Computed properties of Lu3As2Bi (P-3m1)

Lu3As2Bi was built from Y3As2Bi (P-3m1) by replacing Y by Lu.

We optimised the atoms and lattice with plane-wave PBEsol in our DFT code, keeping the symmetry. For comparison we relaxed it with the hybrid HSE06 (our DFT code) and the machine-learned potential MACE-MPA-0.

Computing times, on virtual CPUs of a shared Intel Xeon server
Method | k-points | One run
PBEsol (our DFT code) | 10×10×4 | 56 s on 1 CPU
r2SCAN (our DFT code) | 10×10×4 | 60 s on 1 CPU
rMS-RPBEl (VASP) | 10×10×4 | not given
HISS (our DFT code) | 8×8×3 | 67 s on 4 CPUs
HSE06 (our DFT code) | 8×8×3 | 67 s on 4 CPUs
MACE-MPA-0 | n/a | under 1 s on 1 CPU
One run is the wall time to compute the 6-atom cell from scratch, at fixed geometry with those k-points, plus any analysis of its bands, orbitals and charges, which differs between methods.

HSE06 tends to make a metal's bands too wide and its moments too large, so a GGA is often nearer to measurement. The density of states is a broadened average over interpolated bands, and can be 20% or more from the value at the Fermi level itself.

Formation energy (eV/atom): PBEsol gives −1.211, HSE06 gives −1.413, MACE-MPA-0 gives −1.218
Volume per atom (Å³): PBEsol gives 24.08, HSE06 gives 25.21, MACE-MPA-0 gives 25.14
Bulk modulus (GPa): PBEsol gives 78, MACE-MPA-0 gives 69
Density of states at E_F (states/eV per atom): PBEsol gives 0.25, HSE06 gives 0.15
Shear modulus (GPa): PBEsol gives 46, MACE-MPA-0 gives 40
Debye temperature from elasticity (K): PBEsol gives 244, MACE-MPA-0 gives 230

It has no band gap in PBEsol, and the states at the Fermi level are mainly Lu d and Bi p. It has none in HISS or HSE06 either.

At 0 K, PBEsol finds no imaginary vibration at the zone centre.

The crystal is trigonal (P-3m1). Its primitive cell in JSON:
{"lattice_angstrom": [[-2.0192, -3.4974, 0.0], [4.0384, 0.0, 0.0], [0.0, 0.0, 10.2291]], "species": ["As", "As", "Lu", "Lu", "Lu", "Bi"], "fractional": [[0.3333, 0.6667, 0.8429], [0.6667, 0.3333, 0.1571], [0.0, 0.0, 0.0], [0.3333, 0.6667, 0.3071], [0.6667, 0.3333, 0.6929], [0.0, 0.0, 0.5]]}